Relaxed structures: LiTaO3

Biaxial strain was applied to LiTaO3 in the (100) plane. Positive strain is tensile. Indices refer to the conventional cell of the ordered crystal (Cmcm). The atoms and the rest of the lattice relaxed, so that the only stress is the imposed one.

LiTaO3 (Cmcm), -1% biaxial strain in the (100) plane, relaxed in PBEsol (VASP):
{"group": "Cmcm", "cell": {"a": 6.645, "b": 7.451, "c": 5.579}, "sites": [["Li", "4b", 0, 0.5, 0], ["O", "4c", 0, 0.3211, 0.75], ["O", "8e", 0.1896, 0, 0], ["Ta", "4c", 0, 0.0801, 0.75]]}

LiTaO3 (Cmcm), -2% biaxial strain in the (100) plane, relaxed in PBEsol (VASP):
{"group": "Cmcm", "cell": {"a": 6.702, "b": 7.376, "c": 5.523}, "sites": [["Li", "4b", 0, 0.5, 0], ["O", "4c", 0, 0.325, 0.75], ["O", "8e", 0.1886, 0, 0], ["Ta", "4c", 0, 0.0817, 0.75]]}

LiTaO3 (Cmcm), -3% biaxial strain in the (100) plane, relaxed in PBEsol (VASP):
{"group": "Cmcm", "cell": {"a": 6.763, "b": 7.301, "c": 5.466}, "sites": [["Li", "4b", 0, 0.5, 0], ["O", "4c", 0, 0.3288, 0.75], ["O", "8e", 0.1877, 0, 0], ["Ta", "4c", 0, 0.0832, 0.75]]}

LiTaO3 (Cmcm), -3% biaxial strain in the (100) plane, other dimensions held, relaxed in PBEsol (VASP):
{"group": "Cmcm", "cell": {"a": 6.589, "b": 7.301, "c": 5.466}, "sites": [["Li", "4b", 0, 0.5, 0], ["O", "4c", 0, 0.3276, 0.75], ["O", "8e", 0.1922, 0, 0], ["Ta", "4c", 0, 0.0827, 0.75]]}
